Relaxed structures: AuAsP2O7

In AuAsP2O7, every O atom was replaced by S or Se. Each began in the structure of AuAsP2O7, and the atoms and the lattice relaxed within its symmetry.

AuAsP2O7 (C2), unstable to distortion according to a learned potential, relaxed in PBEsol (GPAW):
{"group": "C2", "cell": {"a": 6.716, "b": 9.614, "c": 4.499, "beta": 102.73}, "sites": [["As", "2a", 0, 0.15, 0], ["Au", "2a", 0, 0.7811, 0], ["O", "2b", 0, 0.5614, 0.5], ["O", "4c", 0.1314, 0.0036, 0.2533], ["O", "4c", 0.1952, 0.3641, 0.2863], ["O", "4c", 0.2351, 0.1304, 0.7648], ["P", "4c", 0.2109, 0.5057, 0.4252]]}
